Crystal record: Hg2Ta2O7 (Fd-3m)

This crystal was modelled from Cd2Ta2O7 (Fd-3m) by replacing Cd by Hg.

Method
Quantum ESPRESSO relaxed the cell in PBEsol, with GBRV 1.5 ultrasoft PBEsol pseudopotentials, cutoffs of 50 Ry for the orbitals and 400 Ry for the density, and Gaussian smearing of 0.02 eV. That geometry also served for the hybrid HSEsol (VASP). A copy was also relaxed with the machine-learned potential MACE-MPA-0.

Computing times, on virtual CPUs of a shared server
Method | k-points | One run
PBEsol (Quantum ESPRESSO) | 4×4×4 | 2.6 min on 4 CPUs
SCAN (VASP) | 4×4×4 | not given
HSEsol (VASP) | 2×2×2 | not given
MACE-MPA-0 | n/a | under 1 s on 1 CPU
One run is the wall time to compute the 22-atom cell from scratch, at fixed geometry with those k-points, plus any analysis of its bands, orbitals and charges, which differs between methods.

Spin-orbit coupling is left out of the properties listed below, though the crystal holds Hg.

Properties
Property | Method and value
Band gap (eV) | PBEsol gives 0.55, HSEsol gives 2.01
Formation energy (eV/atom) | PBEsol gives −2.002
Volume per atom (Å³) | PBEsol gives 13.04, MACE-MPA-0 gives 13.58
Bulk modulus (GPa) | MACE-MPA-0 gives 151

In PBEsol the gap is indirect; the valence edge is mainly O p; the conduction edge is mainly Hg s.

Stability
At 0 K, PBEsol in the program VASP finds no imaginary vibration at the zone centre.

Structure
The crystal is cubic (Fd-3m). Its primitive cell in extended XYZ format, in Å:
22
Lattice="5.2352 -3.7019 3.7019 5.2352 3.7019 3.7019 0 0 7.4038" pbc="T T T"
O 5.862 0 11.106
O 3.245 0 7.404
O 7.853 -1.408 12.513
O 7.853 -1.408 9.698
O 7.853 1.408 12.513
O 7.853 1.408 9.698
O 5.235 1.408 5.996
O 5.235 -1.408 8.811
O 2.618 0 3.702
O 0 0 0
O 9.844 0 11.106
O 5.235 -1.408 5.996
O 5.235 1.408 8.811
O 7.226 0 7.404
Hg 1.309 0 1.851
Hg 3.926 -1.851 3.702
Hg 1.309 0 5.553
Hg 3.926 1.851 3.702
Ta 6.544 0 9.255
Ta 3.926 1.851 7.404
Ta 6.544 0 5.553
Ta 3.926 -1.851 7.404